Relaxed structures: Cu3Sn

Superlattices of Cu3Sn and Cu3In were built with (001) interfaces. Each has n planes of Sn and then n of In, and n was varied. Each stands free: its atoms and lattice relaxed, so the two kinds of layer share one in-plane lattice. The two pure crystals are given unstrained, in the same structure.

Cu3Sn (I4/mmm), relaxed in r2SCAN (our DFT code):
{"group": "I4/mmm", "cell": {"a": 3.856, "c": 7.527}, "sites": [["Cu", "2a", 0, 0, 0], ["Cu", "4d", 0, 0.5, 0.25], ["Sn", "2b", 0, 0, 0.5]]}

Cu3Sn (I4/mmm), relaxed in vdW-DF3-opt1 (Quantum ESPRESSO):
{"group": "I4/mmm", "cell": {"a": 3.848, "c": 7.539}, "sites": [["Cu", "2a", 0, 0, 0], ["Cu", "4d", 0, 0.5, 0.25], ["Sn", "2b", 0, 0, 0.5]]}

Cu3Sn (I4/mmm), relaxed in HSE06 (our DFT code):
{"group": "I4/mmm", "cell": {"a": 3.94, "c": 7.451}, "sites": [["Cu", "2a", 0, 0, 0], ["Cu", "4d", 0, 0.5, 0.25], ["Sn", "2b", 0, 0, 0.5]]}

Cu3Sn (I4/mmm), relaxed in vdW-DF-C09 (SIESTA):
{"group": "I4/mmm", "cell": {"a": 3.887, "c": 7.437}, "sites": [["Cu", "2a", 0, 0, 0], ["Cu", "4d", 0, 0.5, 0.25], ["Sn", "2b", 0, 0, 0.5]]}

Cu6InSn (P4/mmm), 1 + 1 superlattice, relaxed in r2SCAN (our DFT code):
{"group": "P4/mmm", "cell": {"a": 3.86, "c": 7.463}, "sites": [["Cu", "1a", 0, 0, 0], ["Cu", "1d", 0.5, 0.5, 0.5], ["Cu", "4i", 0, 0.5, 0.2506], ["In", "1c", 0.5, 0.5, 0], ["Sn", "1b", 0, 0, 0.5]]}

Cu6InSn (P4/mmm), 1 + 1 superlattice, relaxed in PBEsol (our DFT code):
{"group": "P4/mmm", "cell": {"a": 3.829, "c": 7.469}, "sites": [["Cu", "1a", 0, 0, 0], ["Cu", "1d", 0.5, 0.5, 0.5], ["Cu", "4i", 0, 0.5, 0.2505], ["In", "1c", 0.5, 0.5, 0], ["Sn", "1b", 0, 0, 0.5]]}

Cu6InSn (P4/mmm), 1 + 1 superlattice, relaxed in vdW-DF3-opt1 (Quantum ESPRESSO):
{"group": "P4/mmm", "cell": {"a": 3.841, "c": 7.485}, "sites": [["Cu", "1a", 0, 0, 0], ["Cu", "1d", 0.5, 0.5, 0.5], ["Cu", "4i", 0, 0.5, 0.2499], ["In", "1c", 0.5, 0.5, 0], ["Sn", "1b", 0, 0, 0.5]]}

Cu6InSn (P4/mmm), 1 + 1 superlattice, relaxed in HSE06 (our DFT code):
{"group": "P4/mmm", "cell": {"a": 3.943, "c": 7.39}, "sites": [["Cu", "1a", 0, 0, 0], ["Cu", "1d", 0.5, 0.5, 0.5], ["Cu", "4i", 0, 0.5, 0.2513], ["In", "1c", 0.5, 0.5, 0], ["Sn", "1b", 0, 0, 0.5]]}

Cu6InSn (P4/nmm), 2 + 2 superlattice, relaxed in PBEsol (our DFT code):
{"group": "P4/nmm", "origin": 2, "cell": {"a": 3.81, "c": 15.088}, "sites": [["Cu", "2a", 0.25, 0.75, 0], ["Cu", "2b", 0.25, 0.75, 0.5], ["Cu", "2c", 0.25, 0.25, 0.3758], ["Cu", "2c", 0.25, 0.25, 0.8745], ["Cu", "4f", 0.25, 0.75, 0.2504], ["In", "2c", 0.25, 0.25, 0.6248], ["Sn", "2c", 0.25, 0.25, 0.1254]]}

Cu6InSn (P4/nmm), 2 + 2 superlattice, relaxed in vdW-DF3-opt1 (Quantum ESPRESSO):
{"group": "P4/nmm", "origin": 2, "cell": {"a": 3.823, "c": 15.115}, "sites": [["Cu", "2a", 0.25, 0.75, 0], ["Cu", "2b", 0.25, 0.75, 0.5], ["Cu", "2c", 0.25, 0.25, 0.3761], ["Cu", "2c", 0.25, 0.25, 0.8743], ["Cu", "4f", 0.25, 0.75, 0.2509], ["In", "2c", 0.25, 0.25, 0.6246], ["Sn", "2c", 0.25, 0.25, 0.1256]]}

Cu6InSn (P4/nmm), 2 + 2 superlattice, relaxed in HSE06 (our DFT code):
{"group": "P4/nmm", "origin": 2, "cell": {"a": 3.898, "c": 15.121}, "sites": [["Cu", "2a", 0.25, 0.75, 0], ["Cu", "2b", 0.25, 0.75, 0.5], ["Cu", "2c", 0.25, 0.25, 0.3769], ["Cu", "2c", 0.25, 0.25, 0.8736], ["Cu", "4f", 0.25, 0.75, 0.2505], ["In", "2c", 0.25, 0.25, 0.6247], ["Sn", "2c", 0.25, 0.25, 0.1254]]}

Cu6InSn (P4/nmm), 2 + 2 superlattice, relaxed in vdW-DF-C09 (SIESTA):
{"group": "P4/nmm", "origin": 2, "cell": {"a": 3.883, "c": 14.768}, "sites": [["Cu", "2a", 0.25, 0.75, 0], ["Cu", "2b", 0.25, 0.75, 0.5], ["Cu", "2c", 0.25, 0.25, 0.3769], ["Cu", "2c", 0.25, 0.25, 0.8732], ["Cu", "4f", 0.25, 0.75, 0.2518], ["In", "2c", 0.25, 0.25, 0.624], ["Sn", "2c", 0.25, 0.25, 0.1263]]}

Cu3In (I4/mmm), relaxed in r2SCAN (our DFT code):
{"group": "I4/mmm", "cell": {"a": 3.85, "c": 7.457}, "sites": [["Cu", "2a", 0, 0, 0], ["Cu", "4d", 0, 0.5, 0.25], ["In", "2b", 0, 0, 0.5]]}

Cu3In (I4/mmm), relaxed in PBEsol (our DFT code):
{"group": "I4/mmm", "cell": {"a": 3.821, "c": 7.454}, "sites": [["Cu", "2a", 0, 0, 0], ["Cu", "4d", 0, 0.5, 0.25], ["In", "2b", 0, 0, 0.5]]}

Cu3In (I4/mmm), relaxed in vdW-DF3-opt1 (Quantum ESPRESSO):
{"group": "I4/mmm", "cell": {"a": 3.833, "c": 7.451}, "sites": [["Cu", "2a", 0, 0, 0], ["Cu", "4d", 0, 0.5, 0.25], ["In", "2b", 0, 0, 0.5]]}

Cu3In (I4/mmm), relaxed in HSE06 (our DFT code):
{"group": "I4/mmm", "cell": {"a": 3.87, "c": 7.641}, "sites": [["Cu", "2a", 0, 0, 0], ["Cu", "4d", 0, 0.5, 0.25], ["In", "2b", 0, 0, 0.5]]}

Cu3In (I4/mmm), relaxed in vdW-DF-C09 (SIESTA) (doubtful: it relaxed to a cell whose proportions differ from the given one's by over 8%):
{"group": "I4/mmm", "cell": {"a": 4.009, "c": 6.875}, "sites": [["Cu", "2a", 0, 0, 0], ["Cu", "4d", 0, 0.5, 0.25], ["In", "2b", 0, 0, 0.5]]}
